Relaxed structures: MgCuAl2

In MgCuAl2, one Mg atom in 12 was replaced by Li or Cd. All runs used one cell of 48 atoms, in which the atoms and the lattice relaxed.

Li substituting for Mg in MgCuAl2 (Cmcm), 1 in 12, relaxed in r2SCAN:
{"group": "Imm2", "cell": {"a": 11.964, "b": 14.074, "c": 9.227}, "sites": [["Al", "4d", 0, 0.0973, 0.688], ["Al", "4d", 0, 0.1527, 0.9785], ["Al", "4d", 0, 0.3472, 0.9782], ["Al", "4d", 0, 0.4037, 0.685], ["Al", "8e", 0.1658, 0.4031, 0.1886], ["Al", "8e", 0.1659, 0.3483, 0.4782], ["Al", "8e", 0.1663, 0.0974, 0.1883], ["Al", "8e", 0.1668, 0.1531, 0.4793], ["Cu", "2a", 0, 0, 0.114], ["Cu", "2b", 0, 0.5, 0.1131], ["Cu", "4c", 0.1665, 0, 0.6132], ["Cu", "4c", 0.1677, 0.5, 0.6152], ["Cu", "4d", 0, 0.2504, 0.5531], ["Cu", "8e", 0.1668, 0.2499, 0.0529], ["Li", "2b", 0, 0.5, 0.3998], ["Mg", "2a", 0, 0, 0.3988], ["Mg", "4c", 0.167, 0.5, 0.8989], ["Mg", "4c", 0.1671, 0, 0.8985], ["Mg", "4d", 0, 0.2504, 0.2681], ["Mg", "8e", 0.1668, 0.2505, 0.768]]}

Li substituting for Mg in MgCuAl2 (Cmcm), 1 in 12, relaxed in PBEsol:
{"group": "Imm2", "cell": {"a": 11.914, "b": 14.1, "c": 9.219}, "sites": [["Al", "4d", 0, 0.0975, 0.6885], ["Al", "4d", 0, 0.1526, 0.9782], ["Al", "4d", 0, 0.3475, 0.9775], ["Al", "4d", 0, 0.4034, 0.6852], ["Al", "8e", 0.1656, 0.4029, 0.1892], ["Al", "8e", 0.1656, 0.3486, 0.4778], ["Al", "8e", 0.1663, 0.0977, 0.1885], ["Al", "8e", 0.1668, 0.1528, 0.4789], ["Cu", "2a", 0, 0, 0.113], ["Cu", "2b", 0, 0.5, 0.1125], ["Cu", "4c", 0.1666, 0, 0.6126], ["Cu", "4c", 0.1678, 0.5, 0.6143], ["Cu", "4d", 0, 0.2502, 0.554], ["Cu", "8e", 0.1669, 0.25, 0.0536], ["Li", "2b", 0, 0.5, 0.3996], ["Mg", "2a", 0, 0, 0.398], ["Mg", "4c", 0.1669, 0.5, 0.8981], ["Mg", "4c", 0.1671, 0, 0.8978], ["Mg", "4d", 0, 0.2505, 0.2689], ["Mg", "8e", 0.1668, 0.2503, 0.7687]]}

Cd substituting for Mg in MgCuAl2 (Cmcm), 1 in 12, relaxed in r2SCAN:
{"group": "Imm2", "cell": {"a": 11.945, "b": 14.155, "c": 9.228}, "sites": [["Al", "4d", 0, 0.0971, 0.0213], ["Al", "4d", 0, 0.1526, 0.3124], ["Al", "4d", 0, 0.3468, 0.3132], ["Al", "4d", 0, 0.4021, 0.0216], ["Al", "8e", 0.1665, 0.3465, 0.8122], ["Al", "8e", 0.1669, 0.1525, 0.8119], ["Al", "8e", 0.167, 0.0973, 0.5206], ["Al", "8e", 0.1673, 0.4024, 0.5209], ["Cd", "2b", 0, 0.5, 0.7293], ["Cu", "2a", 0, 0, 0.4471], ["Cu", "2b", 0, 0.5, 0.4442], ["Cu", "4c", 0.1666, 0.5, 0.9468], ["Cu", "4c", 0.1672, 0, 0.9473], ["Cu", "4d", 0, 0.2492, 0.887], ["Cu", "8e", 0.1664, 0.2501, 0.387], ["Mg", "2a", 0, 0, 0.7317], ["Mg", "4c", 0.166, 0, 0.2317], ["Mg", "4c", 0.1663, 0.5, 0.2317], ["Mg", "4d", 0, 0.2482, 0.6021], ["Mg", "8e", "1/6", 0.2498, 0.1019]]}

Cd substituting for Mg in MgCuAl2 (Cmcm), 1 in 12, relaxed in PBEsol:
{"group": "Imm2", "cell": {"a": 11.88, "b": 14.2, "c": 9.217}, "sites": [["Al", "4d", 0, 0.0973, 0.6884], ["Al", "4d", 0, 0.1523, 0.9787], ["Al", "4d", 0, 0.3471, 0.9794], ["Al", "4d", 0, 0.4019, 0.6886], ["Al", "8e", 0.1662, 0.347, 0.4785], ["Al", "8e", 0.1669, 0.1522, 0.4782], ["Al", "8e", 0.1671, 0.0975, 0.1875], ["Al", "8e", 0.1672, 0.4022, 0.1881], ["Cd", "2b", 0, 0.5, 0.3954], ["Cu", "2a", 0, 0, 0.1128], ["Cu", "2b", 0, 0.5, 0.1102], ["Cu", "4c", 0.1664, 0.5, 0.6122], ["Cu", "4c", 0.1672, 0, 0.613], ["Cu", "4d", 0, 0.2492, 0.5546], ["Cu", "8e", 0.1665, 0.2501, 0.0546], ["Mg", "2a", 0, 0, 0.3975], ["Mg", "4c", 0.1662, 0, 0.8975], ["Mg", "4c", 0.1663, 0.5, 0.8974], ["Mg", "4d", 0, 0.2487, 0.2696], ["Mg", "8e", 0.1667, 0.2498, 0.7694]]}
